Relaxed structures: Zn2In3MnS8

In Zn2In3MnS8, a fraction x of the In atoms was replaced by Al. Every composition used one cell of 14 atoms with 3 of these sites, and the atoms and the lattice relaxed.

Zn2AlIn2MnS8 (C2/m), spin-polarized, relaxed in r2SCAN (VASP):
{"group": "C2/m", "cell": {"a": 12.588, "b": 7.373, "c": 7.307, "beta": 124.93}, "sites": [["Al", "2c", 0, 0, 0.5], ["In", "4e", 0.25, 0.25, 0], ["Mn", "2a", 0, 0, 0], ["S", "4i", 0.2343, 0, 0.231], ["S", "4i", 0.2354, 0, 0.739], ["S", "8j", 0.0016, 0.2291, 0.2573], ["Zn", "4i", 0.1254, 0.5, 0.3785]]}

Zn2AlIn2MnS8 (C2/m), spin-polarized, relaxed in PBEsol (GPAW):
{"group": "C2/m", "cell": {"a": 12.514, "b": 7.311, "c": 7.231, "beta": 124.8}, "sites": [["Al", "2c", 0, 0, 0.5], ["In", "4e", 0.25, 0.25, 0], ["Mn", "2a", 0, 0, 0], ["S", "4i", 0.2322, 0, 0.2307], ["S", "4i", 0.2354, 0, 0.7378], ["S", "8j", 0.002, 0.2278, 0.254], ["Zn", "4i", 0.1243, 0.5, 0.3781]]}

Zn2Al2InMnS8 (C2/m), spin-polarized, relaxed in PBEsol (GPAW):
{"group": "C2/m", "cell": {"a": 12.362, "b": 7.117, "c": 7.15, "beta": 124.35}, "sites": [["Al", "4e", 0.25, 0.25, 0], ["In", "2c", 0, 0, 0.5], ["Mn", "2a", 0, 0, 0], ["S", "4i", 0.2451, 0, 0.2276], ["S", "4i", 0.2497, 0.5, 0.2273], ["S", "8j", 0.0134, 0.239, 0.7803], ["Zn", "4i", 0.1231, 0.5, 0.3755]]}

Zn2Al3MnS8 (R-3m), spin-polarized, relaxed in PBEsol (GPAW):
{"group": "R-3m", "cell": {"a": 7.016, "c": 17.106}, "sites": [["Al", "9d", 0, 0.5, 0.5], ["Mn", "3a", 0, 0, 0], ["S", "6c", 0, 0, 0.2407], ["S", "18h", 0.0292, 0.5146, 0.7506], ["Zn", "6c", 0, 0, 0.3749]]}
